TaCoNi (Imma)

TaCoNi was modelled from TaCo2 (Fd-3m) by replacing 50% of the Co by Ni in an ordered pattern.

We optimised the atoms and lattice with plane-wave r2SCAN in our DFT code, keeping the symmetry. For comparison we relaxed it with the hybrid HSE06 (our DFT code) and PBEsol (our DFT code).

Computing times, on virtual CPUs of a shared AMD EPYC server
Method | k-points | One run
r2SCAN (our DFT code) | 10×10×10 | 75 s on 1 CPU
r2SCAN (VASP) | 10×10×10 | not given
PBEsol (our DFT code) | 10×10×10 | 43 s on 1 CPU
revTPSS (VASP) | 10×10×10 | not given
mBEEF (VASP) | 10×10×10 | not given
HSE06 (our DFT code) | 8×8×8 | 51 s on 6 CPUs
One run is the wall time to compute the 6-atom cell from scratch, at fixed geometry with those k-points, plus any analysis of its bands, orbitals and charges, which differs between methods.

The properties listed below are for a state with no moment on Co or Ni. HSE06 tends to make a metal's bands too wide and its moments too large, so a GGA is often nearer to measurement. The density of states is a broadened average over interpolated bands, and can be 20% or more from the value at the Fermi level itself.

data_TaCoNi
_symmetry_space_group_name_H-M 'Imma'
_symmetry_Int_Tables_number 74
_cell_length_a 4.677
_cell_length_b 4.772
_cell_length_c 6.7
_cell_angle_alpha 90
_cell_angle_beta 90
_cell_angle_gamma 90
loop_
_atom_site_label
_atom_site_fract_x
_atom_site_fract_y
_atom_site_fract_z
Co1 0 0 0
Ni1 0.25 0.25 0.25
Ta1 0 0.25 0.6234

Property | Method and value
Formation energy (eV/atom) | r2SCAN gives −0.153, HSE06 gives 0.077, PBEsol gives −0.271
Volume per atom (Å³) | r2SCAN gives 12.46, HSE06 gives 12.45, PBEsol gives 12.33
Bulk modulus (GPa) | HSE06 gives 256, PBEsol gives 264
Density of states within 0.4 eV of E_F (states/eV per atom) | r2SCAN gives 1.10, HSE06 gives 0.53, PBEsol gives 1.22
Shear modulus (GPa) | HSE06 gives 114, PBEsol gives 127
Debye temperature from elasticity (K) | HSE06 gives 420, PBEsol gives 442

It has no band gap in r2SCAN, and the states at the Fermi level are mainly Ta d, Co d and Ni d. It has none in HSE06 either. The force field EAM disagrees on the shear modulus, giving 71 GPa. The machine-learned potential SevenNet-l3i5 disagrees on the shear modulus, giving 80 GPa.

At 0 K, r2SCAN finds it unstable, with imaginary vibration at the zone centre (down to 80i cm⁻¹).